Relaxed structures: HgZnTe2

In HgZnTe2, every Hg atom was replaced by Mg, Cd or Pb. Each began in the structure of HgZnTe2, and the atoms and the lattice relaxed within its symmetry.

HgZnTe2 (P-4m2), relaxed in HSE06 (our DFT code):
{"group": "P-4m2", "cell": {"a": 4.484, "c": 12.758}, "sites": [["Hg", "2g", 0, 0.5, 0.134], ["Te", "1b", 0.5, 0.5, 0], ["Te", "1c", 0.5, 0.5, 0.5], ["Te", "2e", 0, 0, 0.2686], ["Zn", "2g", 0, 0.5, 0.6163]]}

HgZnTe2 (P-4m2), relaxed in PBEsol (our DFT code):
{"group": "P-4m2", "cell": {"a": 4.435, "c": 12.64}, "sites": [["Hg", "2g", 0, 0.5, 0.1348], ["Te", "1b", 0.5, 0.5, 0], ["Te", "1c", 0.5, 0.5, 0.5], ["Te", "2e", 0, 0, 0.2704], ["Zn", "2g", 0, 0.5, 0.6155]]}

HgZnTe2 (P-4m2), relaxed in r2SCAN (our DFT code):
{"group": "P-4m2", "cell": {"a": 4.469, "c": 12.774}, "sites": [["Hg", "2g", 0, 0.5, 0.135], ["Te", "1b", 0.5, 0.5, 0], ["Te", "1c", 0.5, 0.5, 0.5], ["Te", "2e", 0, 0, 0.2708], ["Zn", "2g", 0, 0.5, 0.6153]]}

HgZnTe2 (P-4m2), relaxed in HISS (our DFT code):
{"group": "P-4m2", "cell": {"a": 4.453, "c": 12.686}, "sites": [["Hg", "2g", 0, 0.5, 0.1338], ["Te", "1b", 0.5, 0.5, 0], ["Te", "1c", 0.5, 0.5, 0.5], ["Te", "2e", 0, 0, 0.2682], ["Zn", "2g", 0, 0.5, 0.6165]]}

HgZnTe2 (P-4m2), relaxed in WC (SIESTA):
{"group": "P-4m2", "cell": {"a": 4.489, "c": 12.752}, "sites": [["Hg", "2g", 0, 0.5, 0.1349], ["Te", "1b", 0.5, 0.5, 0], ["Te", "1c", 0.5, 0.5, 0.5], ["Te", "2e", 0, 0, 0.2699], ["Zn", "2g", 0, 0.5, 0.6148]]}

MgZnTe2 (P-4m2), relaxed in HSE06 (our DFT code):
{"group": "P-4m2", "cell": {"a": 4.444, "c": 12.691}, "sites": [["Mg", "2g", 0, 0.5, 0.1317], ["Te", "1b", 0.5, 0.5, 0], ["Te", "1c", 0.5, 0.5, 0.5], ["Te", "2e", 0, 0, 0.2637], ["Zn", "2g", 0, 0.5, 0.6181]]}

MgZnTe2 (P-4m2), relaxed in PBEsol (our DFT code):
{"group": "P-4m2", "cell": {"a": 4.399, "c": 12.624}, "sites": [["Mg", "2g", 0, 0.5, 0.1331], ["Te", "1b", 0.5, 0.5, 0], ["Te", "1c", 0.5, 0.5, 0.5], ["Te", "2e", 0, 0, 0.2667], ["Zn", "2g", 0, 0.5, 0.6166]]}

MgZnTe2 (P-4m2), relaxed in HISS (our DFT code):
{"group": "P-4m2", "cell": {"a": 4.42, "c": 12.667}, "sites": [["Mg", "2g", 0, 0.5, 0.1323], ["Te", "1b", 0.5, 0.5, 0], ["Te", "1c", 0.5, 0.5, 0.5], ["Te", "2e", 0, 0, 0.2648], ["Zn", "2g", 0, 0.5, 0.6175]]}

CdZnTe2 (P-4m2), relaxed in HISS (our DFT code):
{"group": "P-4m2", "cell": {"a": 4.452, "c": 12.724}, "sites": [["Cd", "2g", 0, 0.5, 0.134], ["Te", "1b", 0.5, 0.5, 0], ["Te", "1c", 0.5, 0.5, 0.5], ["Te", "2e", 0, 0, 0.2685], ["Zn", "2g", 0, 0.5, 0.6161]]}

PbZnTe2 (P-4m2), unstable to distortion according to a learned potential, relaxed in HSE06 (our DFT code):
{"group": "P-4m2", "cell": {"a": 4.546, "c": 14.386}, "sites": [["Pb", "2g", 0, 0.5, 0.148], ["Te", "1b", 0.5, 0.5, 0], ["Te", "1c", 0.5, 0.5, 0.5], ["Te", "2e", 0, 0, 0.2976], ["Zn", "2g", 0, 0.5, 0.6011]]}

PbZnTe2 (P-4m2), unstable to distortion according to a learned potential, relaxed in PBEsol (our DFT code):
{"group": "P-4m2", "cell": {"a": 4.457, "c": 14.356}, "sites": [["Pb", "2g", 0, 0.5, 0.1483], ["Te", "1b", 0.5, 0.5, 0], ["Te", "1c", 0.5, 0.5, 0.5], ["Te", "2e", 0, 0, 0.2987], ["Zn", "2g", 0, 0.5, 0.6007]]}

PbZnTe2 (P-4m2), unstable to distortion according to a learned potential, relaxed in r2SCAN (our DFT code):
{"group": "P-4m2", "cell": {"a": 4.509, "c": 14.459}, "sites": [["Pb", "2g", 0, 0.5, 0.1485], ["Te", "1b", 0.5, 0.5, 0], ["Te", "1c", 0.5, 0.5, 0.5], ["Te", "2e", 0, 0, 0.299], ["Zn", "2g", 0, 0.5, 0.6005]]}

PbZnTe2 (P-4m2), unstable to distortion according to a learned potential, relaxed in HISS (our DFT code):
{"group": "P-4m2", "cell": {"a": 4.508, "c": 14.377}, "sites": [["Pb", "2g", 0, 0.5, 0.1481], ["Te", "1b", 0.5, 0.5, 0], ["Te", "1c", 0.5, 0.5, 0.5], ["Te", "2e", 0, 0, 0.2979], ["Zn", "2g", 0, 0.5, 0.6009]]}

PbZnTe2 (P-4m2), unstable to distortion according to a learned potential, relaxed in WC (SIESTA):
{"group": "P-4m2", "cell": {"a": 4.532, "c": 14.321}, "sites": [["Pb", "2g", 0, 0.5, 0.1478], ["Te", "1b", 0.5, 0.5, 0], ["Te", "1c", 0.5, 0.5, 0.5], ["Te", "2e", 0, 0, 0.2972], ["Zn", "2g", 0, 0.5, 0.6009]]}

PbZnTe2 (P-4m2), held on the lattice of HgZnTe2, relaxed in HSE06 (our DFT code):
{"group": "P-4m2", "cell": {"a": 4.485, "c": 12.758}, "sites": [["Pb", "2g", 0, 0.5, 0.1507], ["Te", "1b", 0.5, 0.5, 0], ["Te", "1c", 0.5, 0.5, 0.5], ["Te", "2e", 0, 0, 0.3035], ["Zn", "2g", 0, 0.5, 0.5985]]}

PbZnTe2 (P-4m2), held on the lattice of HgZnTe2, relaxed in PBEsol (our DFT code):
{"group": "P-4m2", "cell": {"a": 4.435, "c": 12.64}, "sites": [["Pb", "2g", 0, 0.5, 0.1517], ["Te", "1b", 0.5, 0.5, 0], ["Te", "1c", 0.5, 0.5, 0.5], ["Te", "2e", 0, 0, 0.3052], ["Zn", "2g", 0, 0.5, 0.5979]]}

PbZnTe2 (P-4m2), held on the lattice of HgZnTe2, relaxed in r2SCAN (our DFT code):
{"group": "P-4m2", "cell": {"a": 4.469, "c": 12.774}, "sites": [["Pb", "2g", 0, 0.5, 0.1513], ["Te", "1b", 0.5, 0.5, 0], ["Te", "1c", 0.5, 0.5, 0.5], ["Te", "2e", 0, 0, 0.3047], ["Zn", "2g", 0, 0.5, 0.5981]]}

PbZnTe2 (P-4m2), held on the lattice of HgZnTe2, relaxed in HISS (our DFT code):
{"group": "P-4m2", "cell": {"a": 4.453, "c": 12.688}, "sites": [["Pb", "2g", 0, 0.5, 0.1506], ["Te", "1b", 0.5, 0.5, 0], ["Te", "1c", 0.5, 0.5, 0.5], ["Te", "2e", 0, 0, 0.3033], ["Zn", "2g", 0, 0.5, 0.5987]]}
